Relaxed structures: AlN

In AlN, every Al atom was replaced by Ga, Y or In. Each began in the structure of AlN, and the atoms and the lattice relaxed within its symmetry.

AlN (Fm-3m), relaxed in r2SCAN+SOC (VASP):
{"group": "Fm-3m", "cell": {"a": 4.035}, "sites": [["Al", "4a", 0, 0, 0], ["N", "4b", 0, 0, 0.5]]}

GaN (Fm-3m), held on the lattice of AlN, relaxed in r2SCAN+SOC (VASP):
{"group": "Fm-3m", "cell": {"a": 4.035}, "sites": [["Ga", "4a", 0, 0, 0], ["N", "4b", 0, 0, 0.5]]}
